Li2Mg2BiAs (P21/m)

This crystal was built from LiMgSb (P4/nmm; itself made from MgAgSb by substitution) by replacing Sb by As, then making a 2 + 2 superlattice of As and Bi (100) planes (on the ordered crystal's own axes).

The geometry is from PBEsol (420 eV cutoff) under symmetry constraints. Values from the machine-learned potential PET-OMat-S follow a separate relaxation.

Computing times, on virtual CPUs of a shared Intel Xeon (Granite Rapids) server
Method | k-points | One run
PBEsol | 8×5×4 | 2.5 min on 1 CPU
r2SCAN+rVV10 | 8×5×4 | 3.5 min on 2 CPUs
PET-OMat-S | n/a | under 1 s on 1 CPU
One run is the wall time to compute the 12-atom cell from scratch, at fixed geometry with those k-points, plus any analysis of its bands, orbitals and charges, which differs between methods.

The density of states is a broadened average over interpolated bands, and can be 20% or more from the value at the Fermi level itself.

Monoclinic, P21/m (No. 11), with a = 7.064 Å, b = 4.037 Å, c = 8.369 Å, β = 90.7°
Li 2e (0.016, 3/4, 0.641), 2e (0.004, 1/4, 0.887)
Mg 2e (0.336, 1/4, 0.657), 2e (0.359, 1/4, 0.106)
Bi 2e (0.258, 3/4, 0.375)
As 2e (0.745, 1/4, 0.115)

At 0 K, PET-OMat-S finds no imaginary vibration in a supercell of 24 atoms.

Method | Formation energy (eV/atom) | Volume per atom (Å³) | Bulk modulus (GPa) | Density of states within 0.4 eV of E_F (states/eV per atom)
PBEsol | −0.527 | 19.89 | n/a | 0.13
PET-OMat-S | −0.501 | 20.43 | 41 | n/a

It has no band gap in PBEsol.